Relaxed structures: Sc4AuGa3

Films of Sc4AuGa3 with (110) faces were cut to different thicknesses. Each has the bulk's composition, and bare surfaces. The in-plane lattice was held at the bulk's, and all atoms relaxed.

The (110) surface of Sc4AuGa3 (P4/mmm), 4.7 Å film, relaxed in r2SCAN:
16
Lattice="13.3478 0 0 0 4.7587 0 0 0 15.3581" pbc="T T F"
Ga 3.432 0 6.372
Ga 9.915 0 6.372
Sc 5.012 2.379 6.351
Sc 8.336 2.379 6.351
Ga 6.674 0 6.549
Sc 1.793 2.379 6.506
Sc 11.555 2.379 6.506
Au 0 0 6.776
Au 0 2.379 8.582
Ga 6.674 2.379 8.809
Sc 1.793 0 8.853
Sc 11.555 0 8.853
Sc 5.012 0 9.007
Sc 8.336 0 9.007
Ga 3.432 2.379 8.986
Ga 9.915 2.379 8.986

The (110) surface of Sc4AuGa3 (P4/mmm), 4.7 Å film, relaxed in PBEsol:
16
Lattice="13.2158 0 0 0 4.7164 0 0 0 15.3581" pbc="T T F"
Sc 4.989 2.358 6.34
Sc 8.227 2.358 6.34
Ga 3.427 0 6.458
Ga 9.789 0 6.458
Sc 1.761 2.358 6.504
Sc 11.455 2.358 6.504
Ga 6.608 0 6.58
Au 0 0 6.78
Au 0 2.358 8.578
Ga 6.608 2.358 8.778
Sc 1.761 0 8.854
Sc 11.455 0 8.854
Ga 3.427 2.358 8.9
Ga 9.789 2.358 8.9
Sc 4.989 0 9.019
Sc 8.227 0 9.019

The (110) surface of Sc4AuGa3 (P4/mmm), 7.1 Å film, relaxed in r2SCAN:
24
Lattice="13.3478 0 0 0 4.7587 0 0 0 17.7162" pbc="T T F"
Ga 3.395 0 6.295
Ga 9.953 0 6.295
Ga 6.674 0 6.375
Sc 1.706 2.379 6.468
Sc 4.997 2.379 6.463
Sc 8.351 2.379 6.463
Sc 11.642 2.379 6.468
Au 0 0 6.696
Sc 1.705 0 8.858
Sc 5.012 0 8.858
Sc 8.336 0 8.858
Sc 11.643 0 8.858
Au 0 2.379 8.858
Ga 3.335 2.379 8.858
Ga 6.674 2.379 8.858
Ga 10.012 2.379 8.858
Au 0 0 11.02
Sc 1.706 2.379 11.248
Sc 11.642 2.379 11.248
Ga 6.674 0 11.341
Sc 4.997 2.379 11.253
Sc 8.351 2.379 11.253
Ga 3.395 0 11.422
Ga 9.953 0 11.422

The (110) surface of Sc4AuGa3 (P4/mmm), 7.1 Å film, relaxed in PBEsol:
24
Lattice="13.2158 0 0 0 4.7164 0 0 0 17.7162" pbc="T T F"
Ga 3.36 0 6.345
Ga 9.856 0 6.345
Ga 6.608 0 6.411
Sc 1.676 2.358 6.477
Sc 4.949 2.358 6.494
Sc 8.267 2.358 6.494
Sc 11.54 2.358 6.477
Au 0 0 6.713
Sc 1.693 0 8.858
Sc 4.966 0 8.858
Sc 8.25 0 8.858
Sc 11.523 0 8.858
Au 0 2.358 8.858
Ga 3.296 2.358 8.858
Ga 6.608 2.358 8.858
Ga 9.92 2.358 8.858
Au 0 0 11.003
Sc 1.676 2.358 11.239
Sc 4.949 2.358 11.222
Sc 8.267 2.358 11.222
Sc 11.54 2.358 11.239
Ga 6.608 0 11.305
Ga 3.36 0 11.371
Ga 9.856 0 11.371

The (110) surface of Sc4AuGa3 (P4/mmm), 9.4 Å film, relaxed in r2SCAN:
32
Lattice="13.3478 0 0 0 4.7587 0 0 0 20.0742" pbc="T T F"
Ga 3.425 0 6.343
Ga 6.674 0 6.325
Ga 9.923 0 6.343
Sc 5.036 2.379 6.4
Sc 8.312 2.379 6.4
Sc 1.721 2.379 6.513
Sc 11.626 2.379 6.513
Au 0 0 6.702
Ga 3.379 2.379 8.817
Ga 6.674 2.379 8.795
Ga 9.968 2.379 8.817
Sc 1.711 0 8.859
Sc 5.029 0 8.857
Sc 8.318 0 8.857
Sc 11.636 0 8.859
Au 0 2.379 8.885
Au 0 0 11.19
Sc 1.711 2.379 11.215
Sc 5.029 2.379 11.217
Sc 8.318 2.379 11.217
Sc 11.636 2.379 11.215
Ga 3.379 0 11.257
Ga 6.674 0 11.279
Ga 9.968 0 11.257
Au 0 2.379 13.372
Sc 1.721 0 13.561
Sc 11.626 0 13.561
Sc 5.036 0 13.674
Sc 8.312 0 13.674
Ga 3.425 2.379 13.732
Ga 6.674 2.379 13.749
Ga 9.923 2.379 13.732

The (110) surface of Sc4AuGa3 (P4/mmm), 9.4 Å film, relaxed in PBEsol:
32
Lattice="13.2158 0 0 0 4.7164 0 0 0 20.0742" pbc="T T F"
Ga 3.4 0 6.417
Ga 6.608 0 6.435
Ga 9.816 0 6.417
Sc 4.983 2.358 6.405
Sc 8.233 2.358 6.405
Sc 1.691 2.358 6.531
Sc 11.525 2.358 6.531
Au 0 0 6.744
Ga 3.349 2.358 8.798
Ga 6.608 2.358 8.77
Ga 9.867 2.358 8.798
Sc 1.707 0 8.88
Sc 4.982 0 8.898
Sc 8.234 0 8.898
Sc 11.509 0 8.88
Au 0 2.358 8.892
Au 0 0 11.182
Sc 1.707 2.358 11.195
Sc 4.982 2.358 11.176
Sc 8.234 2.358 11.176
Sc 11.509 2.358 11.195
Ga 3.349 0 11.276
Ga 6.608 0 11.304
Ga 9.867 0 11.276
Au 0 2.358 13.33
Sc 1.691 0 13.543
Sc 11.525 0 13.543
Ga 6.608 2.358 13.639
Sc 4.983 0 13.669
Sc 8.233 0 13.669
Ga 3.4 2.358 13.658
Ga 9.816 2.358 13.658

The (110) surface of Sc4AuGa3 (P4/mmm), 11.8 Å film, relaxed in r2SCAN:
40
Lattice="13.3478 0 0 0 4.7587 0 0 0 22.4323" pbc="T T F"
Ga 3.419 0 6.332
Ga 6.674 0 6.297
Ga 9.929 0 6.332
Sc 5.038 2.379 6.387
Sc 8.31 2.379 6.387
Sc 1.711 2.379 6.484
Sc 11.637 2.379 6.484
Au 0 0 6.691
Sc 5.027 0 8.829
Sc 8.321 0 8.829
Au 0 2.379 8.828
Ga 3.369 2.379 8.805
Ga 6.674 2.379 8.789
Ga 9.979 2.379 8.805
Sc 1.693 0 8.862
Sc 11.655 0 8.862
Au 0 0 11.216
Ga 3.383 0 11.216
Ga 6.674 0 11.216
Ga 9.965 0 11.216
Sc 1.69 2.379 11.216
Sc 5.018 2.379 11.216
Sc 8.33 2.379 11.216
Sc 11.658 2.379 11.216
Sc 1.693 0 13.57
Sc 5.027 0 13.603
Sc 8.321 0 13.603
Sc 11.655 0 13.57
Au 0 2.379 13.604
Ga 3.369 2.379 13.627
Ga 6.674 2.379 13.644
Ga 9.979 2.379 13.627
Au 0 0 15.741
Sc 1.711 2.379 15.949
Sc 11.637 2.379 15.949
Sc 5.038 2.379 16.045
Sc 8.31 2.379 16.045
Ga 3.419 0 16.101
Ga 6.674 0 16.136
Ga 9.929 0 16.101

The (110) surface of Sc4AuGa3 (P4/mmm), 11.8 Å film, relaxed in PBEsol:
40
Lattice="13.2158 0 0 0 4.7164 0 0 0 22.4323" pbc="T T F"
Ga 3.385 0 6.392
Ga 6.608 0 6.399
Ga 9.831 0 6.392
Sc 4.981 2.358 6.433
Sc 8.235 2.358 6.433
Sc 1.685 2.358 6.508
Sc 11.531 2.358 6.508
Au 0 0 6.722
Au 0 2.358 8.842
Ga 3.332 2.358 8.816
Ga 6.608 2.358 8.804
Ga 9.884 2.358 8.816
Sc 1.68 0 8.88
Sc 4.974 0 8.866
Sc 8.242 0 8.866
Sc 11.536 0 8.88
Au 0 0 11.216
Ga 3.343 0 11.216
Ga 6.608 0 11.216
Ga 9.873 0 11.216
Sc 1.68 2.358 11.216
Sc 4.97 2.358 11.216
Sc 8.246 2.358 11.216
Sc 11.536 2.358 11.216
Sc 1.68 0 13.552
Sc 4.974 0 13.566
Sc 8.242 0 13.566
Sc 11.536 0 13.552
Au 0 2.358 13.59
Ga 3.332 2.358 13.616
Ga 6.608 2.358 13.628
Ga 9.884 2.358 13.616
Au 0 0 15.71
Sc 1.685 2.358 15.924
Sc 11.531 2.358 15.924
Ga 3.385 0 16.041
Ga 6.608 0 16.034
Ga 9.831 0 16.041
Sc 4.981 2.358 16
Sc 8.235 2.358 16
